Relaxed structures: Ba3RuCu2O9

One point defect at a time was put into Ba3RuCu2O9: O vacancy (next to 2 Cu); Ru-on-Cu antisite; H interstitial. The perfect cell has 30 atoms. Its lattice was held, and the atoms relaxed.

Ba3RuCu2O9 (P-3m1), spin-polarized, relaxed in r2SCAN:
{"group": "P-3m1", "cell": {"a": 5.631, "c": 6.977}, "sites": [["Ba", "1a", 0, 0, 0], ["Ba", "2d", "1/3", "2/3", 0.6737], ["Cu", "2d", "1/3", "2/3", 0.1513], ["O", "3e", 0, 0.5, 0], ["O", "6i", 0.1609, 0.3218, 0.343], ["Ru", "1b", 0, 0, 0.5]]}

Ba3RuCu2O9 (P-3m1), spin-polarized, relaxed in PBEsol:
{"group": "P-3m1", "cell": {"a": 5.592, "c": 6.939}, "sites": [["Ba", "1a", 0, 0, 0], ["Ba", "2d", "1/3", "2/3", 0.3233], ["Cu", "2d", "1/3", "2/3", 0.8476], ["O", "3e", 0, 0.5, 0], ["O", "6i", 0.1611, 0.3221, 0.6567], ["Ru", "1b", 0, 0, 0.5]]}

A neutral O vacancy (next to 2 Cu) in Ba3RuCu2O9 (P-3m1), 30-atom cell, spin-polarized, relaxed in r2SCAN:
{"group": "C2/m", "cell": {"a": 9.754, "b": 5.631, "c": 13.954, "beta": 90.0}, "sites": [["Ba", "2a", 0, 0, 0], ["Ba", "2c", 0, 0, 0.5], ["Ba", "4i", 0.161, 0.5, 0.8354], ["Ba", "4i", 0.1743, 0.5, 0.3356], ["Cu", "4i", 0.1648, 0.5, 0.575], ["Cu", "4i", 0.1814, 0.5, 0.0845], ["O", "2d", 0, 0.5, 0.5], ["O", "4e", 0.25, 0.25, 0], ["O", "4f", 0.25, 0.25, 0.5], ["O", "4i", 0.1411, 0, 0.8306], ["O", "4i", 0.1803, 0, 0.3218], ["O", "8j", 0.0665, 0.2388, 0.6722], ["O", "8j", 0.089, 0.2539, 0.163], ["Ru", "4i", 0.0116, 0, 0.2503]]}

A neutral O vacancy (next to 2 Cu) in Ba3RuCu2O9 (P-3m1), 30-atom cell, spin-polarized, relaxed in PBEsol:
{"group": "C2/m", "cell": {"a": 9.686, "b": 5.592, "c": 13.878, "beta": 90.0}, "sites": [["Ba", "2a", 0, 0, 0], ["Ba", "2c", 0, 0, 0.5], ["Ba", "4i", 0.1627, 0.5, 0.8362], ["Ba", "4i", 0.1738, 0.5, 0.3378], ["Cu", "4i", 0.165, 0.5, 0.5756], ["Cu", "4i", 0.181, 0.5, 0.0847], ["O", "2d", 0, 0.5, 0.5], ["O", "4e", 0.25, 0.25, 0], ["O", "4f", 0.25, 0.25, 0.5], ["O", "4i", 0.1454, 0, 0.8298], ["O", "4i", 0.1803, 0, 0.3203], ["O", "8j", 0.0669, 0.2391, 0.6724], ["O", "8j", 0.0854, 0.2509, 0.1634], ["Ru", "4i", 0.0109, 0, 0.2496]]}

A neutral Ru-on-Cu antisite in Ba3RuCu2O9 (P-3m1), 30-atom cell, spin-polarized, relaxed in r2SCAN:
30
Lattice="5.6312 0 0 -2.8156 4.8768 0 0 0 13.9542" pbc="T T T"
Cu 2.816 1.626 1.037
Ba 0 3.251 2.243
O 1.367 0.789 2.41
O 4.264 0.789 2.41
O 2.816 3.299 2.41
Ru 0 0 3.438
Ba 2.816 1.626 4.648
O 0 1.627 4.666
O -1.406 4.063 4.666
O 1.406 4.063 4.666
Ru 0 3.251 5.861
O -1.367 2.462 6.922
O 1.367 2.462 6.922
O 0 4.83 6.922
Ba 0 0 7.023
Cu 2.816 1.626 8.187
O 1.369 0.79 9.324
O 4.263 0.79 9.324
Ba 0 3.251 9.327
O 2.816 3.296 9.324
Ru 0 0 10.489
O 0 1.588 11.553
O -1.441 4.083 11.553
O 1.441 4.083 11.553
Ba 2.816 1.626 11.673
Cu 0 3.251 12.891
Ba 0 0 13.937
O -1.405 2.44 13.948
O 1.405 2.44 13.948
O 0 4.874 13.948

A neutral Ru-on-Cu antisite in Ba3RuCu2O9 (P-3m1), 30-atom cell, spin-polarized, relaxed in PBEsol (doubtful):
30
Lattice="5.5923 0 0 -2.7961 4.8431 0 0 0 13.8775" pbc="T T T"
Ba 0 0 0.023
Cu 2.796 1.614 1.033
Ba 0 3.229 2.199
O 1.361 0.786 2.424
O 4.231 0.786 2.424
O 2.796 3.271 2.424
Ru 0 0 3.457
O 0 1.612 4.628
Ba 2.796 1.614 4.625
O -1.4 4.037 4.628
O 1.4 4.037 4.628
Ru 0 3.229 5.796
O -1.354 2.447 6.829
O 1.354 2.447 6.829
O 0 4.792 6.829
Ba 0 0 6.999
Cu 2.796 1.614 8.295
Ba 0 3.229 9.248
O 1.319 0.761 9.253
O 4.273 0.761 9.253
O 2.796 3.32 9.253
Ru 0 0 10.457
O 0 1.585 11.473
O -1.424 4.051 11.473
O 1.424 4.051 11.473
Ba 2.796 1.614 11.662
Cu 0 3.229 12.82
O 2.796 0.002 13.869
O 1.399 2.421 13.869
O 4.193 2.421 13.869

A neutral H interstitial in Ba3RuCu2O9 (P-3m1), 30-atom cell, spin-polarized, relaxed in r2SCAN (doubtful):
31
Lattice="5.6312 0 0 -2.8156 4.8768 0 0 0 13.9542" pbc="T T T"
O 0.112 4.757 0.012
O -1.237 2.326 0.053
H 0.997 1.983 0.717
Cu 3.038 1.484 1.096
O 1.285 0.951 2.253
Ba -0.042 3.388 2.44
O 2.785 3.47 2.385
O 4.183 0.95 2.499
Ru 0.013 0.097 3.49
O 0.042 1.718 4.615
O -1.435 4.239 4.584
O 1.48 4.196 4.632
Ba 2.837 1.718 4.735
Cu 0.062 3.287 5.925
Ba 0.055 0.027 6.971
O 2.868 0.018 6.996
O -1.347 2.463 6.98
O 1.462 2.46 7.006
Cu 2.875 1.64 8.035
Ba 0.076 3.195 9.266
O 1.461 0.688 9.4
O 4.356 0.694 9.387
O 2.921 3.182 9.387
Ru -2.737 4.792 10.445
O 0.096 1.437 11.603
Ba 2.921 1.502 11.642
O -1.327 3.945 11.619
O 1.55 3.952 11.587
Cu 0.039 3.191 12.802
O 1.509 2.336 13.929
Ba 2.889 4.692 13.887

A neutral H interstitial in Ba3RuCu2O9 (P-3m1), 30-atom cell, spin-polarized, relaxed in PBEsol (doubtful):
31
Lattice="5.5923 0 0 -2.7961 4.8431 0 0 0 13.8775" pbc="T T T"
O 1.631 2.248 0.019
O -1.142 2.325 0.037
H 1.088 1.905 0.777
Cu 3.089 1.465 1.067
O 1.178 0.94 2.23
Ba -0.056 3.369 2.395
O 2.739 3.451 2.381
O 4.105 0.909 2.523
Ru -0.013 0.105 3.488
O -1.438 4.223 4.536
O 0.034 1.706 4.556
O 1.444 4.17 4.606
Ba 2.812 1.706 4.741
Cu 0.071 3.252 5.912
Ba 0.056 0.019 6.947
O -1.327 2.439 6.938
O 2.852 0.006 6.961
O 1.472 2.424 6.974
Cu 2.869 1.613 8.006
Ba 0.064 3.187 9.191
O 1.41 0.726 9.343
O 4.283 0.729 9.335
O 2.853 3.211 9.319
Ru -2.733 4.777 10.387
O 0.072 1.458 11.541
O 1.5 3.949 11.512
O -1.41 3.963 11.495
Ba 2.897 1.5 11.591
Cu 0.098 3.153 12.736
Ba 2.895 4.644 13.799
O 0.16 4.688 13.875
